Relaxed structures: HfZrGeSiO8

A uniaxial stress strained HfZrGeSiO8 along [100]. Positive strain is tensile. Indices refer to the conventional cell of the ordered crystal (I-4). The atoms and the rest of the lattice relaxed, so that the only stress is the imposed one.

HfZrGeSiO8 (I-4), +0.75% uniaxial strain along [100], relaxed in PBE (VASP):
{"group": "C2", "cell": {"a": 6.842, "b": 10.589, "c": 4.818, "beta": 134.64}, "sites": [["Ge", "2b", 0, 0.7512, 0.5], ["Hf", "2b", 0, 0.2493, 0.5], ["O", "4c", 0.1634, 0.0785, 0.911], ["O", "4c", 0.169, 0.6697, 0.3922], ["O", "4c", 0.2226, 0.3302, 0.0526], ["O", "4c", 0.2493, 0.4213, 0.5843], ["Si", "2a", 0, 0.9996, 0], ["Zr", "2a", 0, 0.5003, 0]]}

HfZrGeSiO8 (I-4), +1.5% uniaxial strain along [100], relaxed in PBE (VASP):
{"group": "C2", "cell": {"a": 6.851, "b": 10.568, "c": 4.805, "beta": 134.29}, "sites": [["Ge", "2b", 0, 0.7525, 0.5], ["Hf", "2b", 0, 0.2486, 0.5], ["O", "4c", 0.1623, 0.0785, 0.9091], ["O", "4c", 0.1682, 0.6697, 0.3916], ["O", "4c", 0.2222, 0.3301, 0.0519], ["O", "4c", 0.2499, 0.9213, 0.4154], ["Si", "2a", 0, 0.9992, 0], ["Zr", "2a", 0, 0.5005, 0]]}

HfZrGeSiO8 (I-4), +2.25% uniaxial strain along [100], relaxed in PBE (VASP):
{"group": "C2", "cell": {"a": 6.86, "b": 10.548, "c": 4.791, "beta": 133.93}, "sites": [["Ge", "2b", 0, 0.7537, 0.5], ["Hf", "2b", 0, 0.2479, 0.5], ["O", "4c", 0.1612, 0.0784, 0.9073], ["O", "4c", 0.1674, 0.6697, 0.391], ["O", "4c", 0.2218, 0.33, 0.0513], ["O", "4c", 0.2489, 0.9212, 0.415], ["Si", "2a", 0, 0.9988, 0], ["Zr", "2a", 0, 0.5008, 0]]}

HfZrGeSiO8 (I-4), +2.25% uniaxial strain along [100], other dimensions held, relaxed in PBE (VASP):
{"group": "C2", "cell": {"a": 6.911, "b": 10.61, "c": 4.832, "beta": 134.36}, "sites": [["Ge", "2b", 0, 0.752, 0.5], ["Hf", "2b", 0, 0.2483, 0.5], ["O", "4c", 0.1618, 0.078, 0.9086], ["O", "4c", 0.168, 0.6703, 0.391], ["O", "4c", 0.2219, 0.3295, 0.0521], ["O", "4c", 0.2499, 0.922, 0.4151], ["Si", "2a", 0, 0.9996, 0], ["Zr", "2a", 0, 0.5004, 0]]}
